Relaxed structures: CdTe

Films of CdTe with (110) faces were cut to different thicknesses. Each has the bulk's composition, and bare surfaces. The in-plane lattice was held at the bulk's, and all atoms relaxed.

The (110) surface of CdTe (F-43m), 11.4 Å film, relaxed in PBEsol (GPAW):
10
Lattice="6.4699 0 0 0 4.5749 0 0 0 22.1512" pbc="T T F"
Te 4.898 0 6.288
Cd 3.6 2.287 7.078
Cd 6.303 0 8.693
Te 1.471 2.287 8.815
Te 4.768 0 11.076
Cd 3.124 2.287 11.076
Te 1.471 2.287 13.336
Cd 6.303 0 13.459
Cd 3.6 2.287 15.073
Te 4.898 0 15.863
